Crystal record: Fe2CoPt5 (P4/mmm)

Fe2CoPt5 was modelled from Fe2CoNi5 (P4/mmm; itself made from Ni3Fe by substitution) by replacing Ni by Pt.

How was it computed?
Structure relaxed by PBEsol in the program Quantum ESPRESSO. Also run on that structure: r2SCAN+rVV10 (VASP). Relaxed separately: the machine-learned potential PET-OMat-S.

Computing times, on virtual CPUs of a shared server
Method | k-points | One run
PBEsol (Quantum ESPRESSO) | 7×7×10 | 4.6 min on 8 CPUs
r2SCAN+rVV10 (VASP) | 7×7×10 | not given
PET-OMat-S | n/a | under 1 s on 1 CPU
One run is the wall time to compute the 8-atom cell from scratch, at fixed geometry with those k-points, plus any analysis of its bands, orbitals and charges, which differs between methods.

A machine-learned potential finds that this structure, once disturbed, distorts and gains at least 5 meV per atom. The density of states is a broadened average over interpolated bands, and can be 20% or more from the value at the Fermi level itself. The spins were started parallel, and another order may lie lower.

Where are the atoms?
The crystal is tetragonal (P4/mmm). Its primitive cell in POSCAR format:
Fe2CoPt5
1.0
5.3912 0 0
0 5.3912 0
0 0 3.7947
Fe Co Pt
2 1 5
Direct
0 0.5 0
0.5 0 0
0.5 0.5 0
0.7457 0.2543 0.5
0.7457 0.7457 0.5
0 0 0
0.2543 0.7457 0.5
0.2543 0.2543 0.5

What does the calculation predict?
Property | PBEsol | PET-OMat-S | r2SCAN+rVV10
Formation energy (eV/atom) | −0.175 | −0.198 | n/a
Spin moment per atom (μB) | 1.26 | n/a | 1.33
Volume per atom (Å³) | 13.79 | 14.33 | n/a
Bulk modulus (GPa) | n/a | 174 | n/a
Density of states at E_F (states/eV per atom) | 0.77 | n/a | 0.46

It has no band gap in PBEsol, and the states at the Fermi level are mainly Pt d and Fe d. In VASP, PBEsol gives a density of states at E_F of 0.84 states/eV per atom. The force field EAM disagrees on the bulk modulus, giving 250 GPa.

What is known of its stability?
At 0 K, PET-OMat-S finds no imaginary vibration in a supercell of 64 atoms.